Relaxed structures: Mo4Se5Te3

In Mo4Se5Te3, one Se atom in 15 (site 2 of 5) was replaced by S, As or Sb. All runs used one cell of 36 atoms, in which the atoms and the lattice relaxed.

S substituting for Se (site 2 of 5) in Mo4Se5Te3 (P3m1), 1 in 15, relaxed in PBE+D3(BJ) (VASP):
{"group": "P31m", "cell": {"a": 5.807, "c": 26.092}, "sites": [["Mo", "1a", 0, 0, 0.3733], ["Mo", "1a", 0, 0, 0.868], ["Mo", "2b", "1/3", "2/3", 0.3734], ["Mo", "2b", "1/3", "2/3", 0.8683], ["Mo", "3c", 0, 0.6667, 0.6281], ["Mo", "3c", 0, 0.6731, 0.1194], ["S", "1a", 0, 0, 0.0628], ["Se", "1a", 0, 0, 0.565], ["Se", "1a", 0, 0, 0.6915], ["Se", "2b", "1/3", "2/3", 0.0571], ["Se", "2b", "1/3", "2/3", 0.565], ["Se", "2b", "1/3", "2/3", 0.6915], ["Se", "3c", 0, 0.6662, 0.8057], ["Se", "3c", 0, 0.6664, 0.3108], ["Te", "1a", 0, 0, 0.1935], ["Te", "2b", "1/3", "2/3", 0.1914], ["Te", "3c", 0, 0.6667, 0.4459], ["Te", "3c", 0, 0.6678, 0.9408]]}

As substituting for Se (site 2 of 5) in Mo4Se5Te3 (P3m1), 1 in 15, relaxed in PBE+D3(BJ) (VASP):
{"group": "P31m", "cell": {"a": 5.821, "c": 25.899}, "sites": [["As", "1a", 0, 0, 0.0546], ["Mo", "1a", 0, 0, 0.373], ["Mo", "1a", 0, 0, 0.8697], ["Mo", "2b", "1/3", "2/3", 0.373], ["Mo", "2b", "1/3", "2/3", 0.8699], ["Mo", "3c", 0, 0.6667, 0.6296], ["Mo", "3c", 0, 0.6667, 0.1172], ["Se", "1a", 0, 0, 0.566], ["Se", "1a", 0, 0, 0.6932], ["Se", "2b", "1/3", "2/3", 0.0552], ["Se", "2b", "1/3", "2/3", 0.566], ["Se", "2b", "1/3", "2/3", 0.6932], ["Se", "3c", 0, 0.6664, 0.8071], ["Se", "3c", 0, 0.6668, 0.31], ["Te", "1a", 0, 0, 0.1899], ["Te", "2b", "1/3", "2/3", 0.1909], ["Te", "3c", 0, 0.6666, 0.4458], ["Te", "3c", 0, 0.668, 0.9428]]}

Sb substituting for Se (site 2 of 5) in Mo4Se5Te3 (P3m1), 1 in 15, relaxed in PBE+D3(BJ) (VASP):
{"group": "P31m", "cell": {"a": 5.831, "c": 26.047}, "sites": [["Mo", "1a", 0, 0, 0.374], ["Mo", "1a", 0, 0, 0.8684], ["Mo", "2b", "1/3", "2/3", 0.3738], ["Mo", "2b", "1/3", "2/3", 0.868], ["Mo", "3c", 0, 0.6569, 0.1201], ["Mo", "3c", 0, 0.6667, 0.6289], ["Sb", "1a", 0, 0, 0.0494], ["Se", "1a", 0, 0, 0.5658], ["Se", "1a", 0, 0, 0.6921], ["Se", "2b", "1/3", "2/3", 0.0574], ["Se", "2b", "1/3", "2/3", 0.5658], ["Se", "2b", "1/3", "2/3", 0.6921], ["Se", "3c", 0, 0.6671, 0.8057], ["Se", "3c", 0, 0.6673, 0.3113], ["Te", "1a", 0, 0, 0.1897], ["Te", "2b", "1/3", "2/3", 0.194], ["Te", "3c", 0, 0.6665, 0.9406], ["Te", "3c", 0, 0.6665, 0.4462]]}
